Computed properties of Sn2Pb4Se3Te3 (Cm)

This crystal was modelled from Sn2Ge4Se3Te3 (Cm; itself made from GeTe by substitution) by replacing Ge by Pb.

Method
Our DFT code relaxed the cell in PBEsol, with our DFT code's soft PAW datasets, plane waves to 420 eV, Gaussian smearing of 0.1 eV. That geometry also served for the hybrid HSE06@PBE (GPAW) and LAK (VASP). A copy was also relaxed with the machine-learned potential MACE-MPA-0.

Computing times, on virtual CPUs of a shared Intel Xeon (Granite Rapids) server
Method | k-points | One run
PBEsol (our DFT code) | 6×6×5 | 3.9 min on 4 CPUs
LAK (VASP) | 6×6×5 | not given
HSE06@PBE (GPAW) | 3×3×3 | not given
MACE-MPA-0 | n/a | under 1 s on 1 CPU
One run is the wall time to compute the 12-atom cell from scratch, at fixed geometry with those k-points, plus any analysis of its bands, orbitals and charges, which differs between methods.

Spin-orbit coupling is left out of the properties listed below, though the crystal holds Pb and Te.

Structure
The crystal is monoclinic (Cm). Its primitive cell in extended XYZ format, in Å:
12
Lattice="3.7959 -6.6297 -0.0043 3.7959 6.6297 -0.0043 -2.5374 0 7.1986" pbc="T T T"
Pb 3.881 -2.158 3.719
Pb 5.246 0 0.186
Pb 3.881 2.158 3.719
Pb -0.16 0 3.688
Se 2.539 4.277 1.825
Se 5.072 0 5.514
Se 2.539 -4.277 1.825
Sn 4.992 4.364 0.19
Sn 4.992 -4.364 0.19
Te 1.234 -2.14 5.507
Te 2.477 0 1.829
Te 1.234 2.14 5.507

Sn has 3 Se at 2.92 to 3.17 and 3 Te at 3.07 to 3.19 Å.

Properties
Property | Method and value
Band gap (eV) | PBEsol gives 0.13, HSE06@PBE gives 0.41, LAK gives 0.61
Formation energy (eV/atom) | PBEsol gives −0.411, MACE-MPA-0 gives −0.446
Volume per atom (Å³) | PBEsol gives 30.18, MACE-MPA-0 gives 32.27
Bulk modulus (GPa) | MACE-MPA-0 gives 29

The PBEsol gap is so narrow that the bands may be crossed or inverted.

Stability
At 0 K, MACE-MPA-0 finds no imaginary vibration at the zone centre.